Relaxed structures: Mg2Hg3ZnS6

Hydrostatic pressure was applied to Mg2Hg3ZnS6. The atoms and the lattice relaxed at each pressure.

Mg2Hg3ZnS6 (P3m1), relaxed in HSE06 (VASP):
{"group": "P3m1", "cell": {"a": 4.075, "c": 19.929}, "sites": [["Hg", "1a", 0, 0, 0.8419], ["Hg", "1c", "2/3", "1/3", 0.3298], ["Hg", "1c", "2/3", "1/3", 0.6656], ["Mg", "1a", 0, 0, 0.4945], ["Mg", "1c", "2/3", "1/3", 0.007], ["S", "1a", 0, 0, 0.2819], ["S", "1a", 0, 0, 0.6177], ["S", "1a", 0, 0, 0.97], ["S", "1c", "2/3", "1/3", 0.1302], ["S", "1c", "2/3", "1/3", 0.4579], ["S", "1c", "2/3", "1/3", 0.7937], ["Zn", "1a", 0, 0, 0.1638]]}

Mg2Hg3ZnS6 (P3m1), at 0.5 GPa, relaxed in HSE06 (VASP):
{"group": "P3m1", "cell": {"a": 4.063, "c": 19.881}, "sites": [["Hg", "1a", 0, 0, 0.842], ["Hg", "1c", "2/3", "1/3", 0.3299], ["Hg", "1c", "2/3", "1/3", 0.6657], ["Mg", "1a", 0, 0, 0.4945], ["Mg", "1c", "2/3", "1/3", 0.007], ["S", "1a", 0, 0, 0.2818], ["S", "1a", 0, 0, 0.6176], ["S", "1a", 0, 0, 0.9701], ["S", "1c", "2/3", "1/3", 0.1302], ["S", "1c", "2/3", "1/3", 0.4579], ["S", "1c", "2/3", "1/3", 0.7936], ["Zn", "1a", 0, 0, 0.1636]]}

Mg2Hg3ZnS6 (P3m1), at 0.5 GPa, relaxed in PBEsol (VASP):
{"group": "P3m1", "cell": {"a": 4.037, "c": 19.763}, "sites": [["Hg", "1a", 0, 0, 0.8423], ["Hg", "1c", "2/3", "1/3", 0.3294], ["Hg", "1c", "2/3", "1/3", 0.666], ["Mg", "1a", 0, 0, 0.4941], ["Mg", "1c", "2/3", "1/3", 0.0075], ["S", "1a", 0, 0, 0.281], ["S", "1a", 0, 0, 0.6178], ["S", "1a", 0, 0, 0.9703], ["S", "1c", "2/3", "1/3", 0.1313], ["S", "1c", "2/3", "1/3", 0.4572], ["S", "1c", "2/3", "1/3", 0.7937], ["Zn", "1a", 0, 0, 0.1635]]}

Mg2Hg3ZnS6 (P3m1), at 0.5 GPa, relaxed in r2SCAN (VASP):
{"group": "P3m1", "cell": {"a": 4.052, "c": 19.936}, "sites": [["Hg", "1a", 0, 0, 0.8431], ["Hg", "1c", "2/3", "1/3", 0.3299], ["Hg", "1c", "2/3", "1/3", 0.6662], ["Mg", "1a", 0, 0, 0.4941], ["Mg", "1c", "2/3", "1/3", 0.0077], ["S", "1a", 0, 0, 0.2805], ["S", "1a", 0, 0, 0.6166], ["S", "1a", 0, 0, 0.9709], ["S", "1c", "2/3", "1/3", 0.1305], ["S", "1c", "2/3", "1/3", 0.4576], ["S", "1c", "2/3", "1/3", 0.7934], ["Zn", "1a", 0, 0, 0.1636]]}

Mg2Hg3ZnS6 (P3m1), at 1 GPa, relaxed in HSE06 (VASP):
{"group": "P3m1", "cell": {"a": 4.052, "c": 19.834}, "sites": [["Hg", "1a", 0, 0, 0.8421], ["Hg", "1c", "2/3", "1/3", 0.3299], ["Hg", "1c", "2/3", "1/3", 0.6657], ["Mg", "1a", 0, 0, 0.4944], ["Mg", "1c", "2/3", "1/3", 0.0071], ["S", "1a", 0, 0, 0.2817], ["S", "1a", 0, 0, 0.6175], ["S", "1a", 0, 0, 0.9702], ["S", "1c", "2/3", "1/3", 0.1302], ["S", "1c", "2/3", "1/3", 0.4579], ["S", "1c", "2/3", "1/3", 0.7936], ["Zn", "1a", 0, 0, 0.1635]]}

Mg2Hg3ZnS6 (P3m1), at 1 GPa, relaxed in PBEsol (VASP):
{"group": "P3m1", "cell": {"a": 4.026, "c": 19.719}, "sites": [["Hg", "1a", 0, 0, 0.8425], ["Hg", "1c", "2/3", "1/3", 0.3294], ["Hg", "1c", "2/3", "1/3", 0.6661], ["Mg", "1a", 0, 0, 0.494], ["Mg", "1c", "2/3", "1/3", 0.0075], ["S", "1a", 0, 0, 0.2809], ["S", "1a", 0, 0, 0.6177], ["S", "1a", 0, 0, 0.9704], ["S", "1c", "2/3", "1/3", 0.1313], ["S", "1c", "2/3", "1/3", 0.4572], ["S", "1c", "2/3", "1/3", 0.7936], ["Zn", "1a", 0, 0, 0.1633]]}

Mg2Hg3ZnS6 (P3m1), at 1 GPa, relaxed in r2SCAN (VASP):
{"group": "P3m1", "cell": {"a": 4.04, "c": 19.896}, "sites": [["Hg", "1a", 0, 0, 0.8432], ["Hg", "1c", "2/3", "1/3", 0.33], ["Hg", "1c", "2/3", "1/3", 0.6662], ["Mg", "1a", 0, 0, 0.494], ["Mg", "1c", "2/3", "1/3", 0.0078], ["S", "1a", 0, 0, 0.2804], ["S", "1a", 0, 0, 0.6164], ["S", "1a", 0, 0, 0.9709], ["S", "1c", "2/3", "1/3", 0.1305], ["S", "1c", "2/3", "1/3", 0.4576], ["S", "1c", "2/3", "1/3", 0.7934], ["Zn", "1a", 0, 0, 0.1636]]}

Mg2Hg3ZnS6 (P3m1), at 2 GPa, relaxed in HSE06 (VASP):
{"group": "P3m1", "cell": {"a": 4.031, "c": 19.748}, "sites": [["Hg", "1a", 0, 0, 0.8424], ["Hg", "1c", "2/3", "1/3", 0.3301], ["Hg", "1c", "2/3", "1/3", 0.6658], ["Mg", "1a", 0, 0, 0.4943], ["Mg", "1c", "2/3", "1/3", 0.0072], ["S", "1a", 0, 0, 0.2815], ["S", "1a", 0, 0, 0.6173], ["S", "1a", 0, 0, 0.9704], ["S", "1c", "2/3", "1/3", 0.1302], ["S", "1c", "2/3", "1/3", 0.4579], ["S", "1c", "2/3", "1/3", 0.7936], ["Zn", "1a", 0, 0, 0.1633]]}

Mg2Hg3ZnS6 (P3m1), at 2 GPa, relaxed in PBEsol (VASP):
{"group": "P3m1", "cell": {"a": 4.005, "c": 19.635}, "sites": [["Hg", "1a", 0, 0, 0.8428], ["Hg", "1c", "2/3", "1/3", 0.3296], ["Hg", "1c", "2/3", "1/3", 0.6662], ["Mg", "1a", 0, 0, 0.4939], ["Mg", "1c", "2/3", "1/3", 0.0077], ["S", "1a", 0, 0, 0.2807], ["S", "1a", 0, 0, 0.6174], ["S", "1a", 0, 0, 0.9705], ["S", "1c", "2/3", "1/3", 0.1313], ["S", "1c", "2/3", "1/3", 0.4572], ["S", "1c", "2/3", "1/3", 0.7936], ["Zn", "1a", 0, 0, 0.1631]]}

Mg2Hg3ZnS6 (P3m1), at 2 GPa, relaxed in r2SCAN (VASP):
{"group": "P3m1", "cell": {"a": 4.018, "c": 19.816}, "sites": [["Hg", "1a", 0, 0, 0.8436], ["Hg", "1c", "2/3", "1/3", 0.3302], ["Hg", "1c", "2/3", "1/3", 0.6664], ["Mg", "1a", 0, 0, 0.494], ["Mg", "1c", "2/3", "1/3", 0.0079], ["S", "1a", 0, 0, 0.2801], ["S", "1a", 0, 0, 0.6162], ["S", "1a", 0, 0, 0.9711], ["S", "1c", "2/3", "1/3", 0.1304], ["S", "1c", "2/3", "1/3", 0.4576], ["S", "1c", "2/3", "1/3", 0.7933], ["Zn", "1a", 0, 0, 0.1633]]}
